Orthorhombic SrLaPd2As2 from first principles

SrLaPd2As2 was derived from LaPdAs (P63/mmc) by replacing 50% of the La by Sr in an ordered pattern.

How was it computed?
The geometry is from r2SCAN (500 eV cutoff) under symmetry constraints. Values from the hybrid HSE06, PBEsol and the machine-learned potential SevenNet-0 follow a separate relaxation.

Computing times, on virtual CPUs of a shared AMD EPYC server
Method | k-points | One run
r2SCAN | 7×7×7 | 2.1 min on 2 CPUs
PBEsol | 7×7×7 | 2.7 min on 1 CPU
r2SCAN+SOC | 7×7×7 | 3.6 min on 8 CPUs
HSE06 | 7×7×7 | 1.8 min on 16 CPUs
SevenNet-0 | n/a | under 1 s on 1 CPU
One run is the wall time to compute the 12-atom cell from scratch, at fixed geometry with those k-points, plus any analysis of its bands, orbitals and charges, which differs between methods.

HSE06 tends to make a metal's bands too wide and its moments too large, so a GGA is often nearer to measurement. The density of states is a broadened average over interpolated bands, and can be 20% or more from the value at the Fermi level itself.

Where are the atoms?
data_SrLaPd2As2
_symmetry_space_group_name_H-M 'Imm2'
_symmetry_Int_Tables_number 44
_cell_length_a 4.335
_cell_length_b 16.856
_cell_length_c 7.542
_cell_angle_alpha 90
_cell_angle_beta 90
_cell_angle_gamma 90
loop_
_atom_site_label
_atom_site_fract_x
_atom_site_fract_y
_atom_site_fract_z
As1 0 0.2525 0.6659
As2 0 0 0.332
As3 0 0.5 0.3351
Pd1 0.5 0 0.1635
Pd2 0 0 0.6696
Pd3 0 0.2507 0.3339
Sr1 0 0.3756 0.0007
La1 0 0.1256 0.9993

What does the calculation predict?
Property | r2SCAN | HSE06 | PBEsol | SevenNet-0
Formation energy (eV/atom) | −1.260 | −1.317 | −1.121 | −1.127
Volume per atom (Å³) | 22.96 | 22.88 | 22.24 | 23.32
Bulk modulus (GPa) | 85 | n/a | 88 | 75
Density of states within 0.4 eV of E_F (states/eV per atom) | 0.32 | 0.24 | 0.39 | n/a
Shear modulus (GPa) | 38 | n/a | 38 | 24
Debye temperature from elasticity (K) | 270 | n/a | 270 | 216

It has no band gap in r2SCAN, and the states at the Fermi level are mainly As p and Pd d. It has none in HSE06 either.

What is known of its stability?
At 0 K, PBEsol finds no imaginary vibration at the zone centre.